Relaxed structures: Ga3AlN4

Biaxial strain was applied to Ga3AlN4 in the (001) plane. Positive strain is tensile. The atoms and the rest of the lattice relaxed, so that the only stress is the imposed one.

Ga3AlN4 (I-42m), relaxed in r2SCAN (VASP):
{"group": "I-42m", "cell": {"a": 4.472, "c": 8.936}, "sites": [["Al", "2a", 0, 0, 0], ["Ga", "2b", 0, 0, 0.5], ["Ga", "4d", 0, 0.5, 0.25], ["N", "8i", 0.2434, 0.2434, 0.1221]]}

Ga3AlN4 (I-42m), -1.2% biaxial strain in the (001) plane, relaxed in r2SCAN (VASP):
{"group": "I-42m", "cell": {"a": 4.418, "c": 9.052}, "sites": [["Al", "2a", 0, 0, 0], ["Ga", "2b", 0, 0, 0.5], ["Ga", "4d", 0, 0.5, 0.25], ["N", "8i", 0.2433, 0.2433, 0.1222]]}

Ga3AlN4 (I-42m), -1.2% biaxial strain in the (001) plane, relaxed in PBEsol (VASP):
{"group": "I-42m", "cell": {"a": 4.413, "c": 9.045}, "sites": [["Al", "2a", 0, 0, 0], ["Ga", "2b", 0, 0, 0.5], ["Ga", "4d", 0, 0.5, 0.25], ["N", "8i", 0.2442, 0.2442, 0.1226]]}

Ga3AlN4 (I-42m), +1.2% biaxial strain in the (001) plane, relaxed in r2SCAN (VASP):
{"group": "I-42m", "cell": {"a": 4.525, "c": 8.82}, "sites": [["Al", "2a", 0, 0, 0], ["Ga", "2b", 0, 0, 0.5], ["Ga", "4d", 0, 0.5, 0.25], ["N", "8i", 0.2435, 0.2435, 0.122]]}

Ga3AlN4 (I-42m), +1.2% biaxial strain in the (001) plane, relaxed in PBEsol (VASP):
{"group": "I-42m", "cell": {"a": 4.52, "c": 8.812}, "sites": [["Al", "2a", 0, 0, 0], ["Ga", "2b", 0, 0, 0.5], ["Ga", "4d", 0, 0.5, 0.25], ["N", "8i", 0.2444, 0.2444, 0.1224]]}

Ga3AlN4 (I-42m), +2.4% biaxial strain in the (001) plane, relaxed in r2SCAN (VASP):
{"group": "I-42m", "cell": {"a": 4.579, "c": 8.698}, "sites": [["Al", "2a", 0, 0, 0], ["Ga", "2b", 0, 0, 0.5], ["Ga", "4d", 0, 0.5, 0.25], ["N", "8i", 0.2435, 0.2435, 0.1219]]}

Ga3AlN4 (I-42m), +2.4% biaxial strain in the (001) plane, relaxed in PBEsol (VASP):
{"group": "I-42m", "cell": {"a": 4.574, "c": 8.688}, "sites": [["Al", "2a", 0, 0, 0], ["Ga", "2b", 0, 0, 0.5], ["Ga", "4d", 0, 0.5, 0.25], ["N", "8i", 0.2445, 0.2445, 0.1223]]}

Ga3AlN4 (I-42m), +2.4% biaxial strain in the (001) plane, other dimensions held, relaxed in r2SCAN (VASP):
{"group": "I-42m", "cell": {"a": 4.579, "c": 8.936}, "sites": [["Al", "2a", 0, 0, 0], ["Ga", "2b", 0, 0, 0.5], ["Ga", "4d", 0, 0.5, 0.25], ["N", "8i", 0.2434, 0.2434, 0.1221]]}

Ga3AlN4 (I-42m), +2.4% biaxial strain in the (001) plane, other dimensions held, relaxed in PBEsol (VASP):
{"group": "I-42m", "cell": {"a": 4.574, "c": 8.931}, "sites": [["Al", "2a", 0, 0, 0], ["Ga", "2b", 0, 0, 0.5], ["Ga", "4d", 0, 0.5, 0.25], ["N", "8i", 0.2443, 0.2443, 0.1224]]}
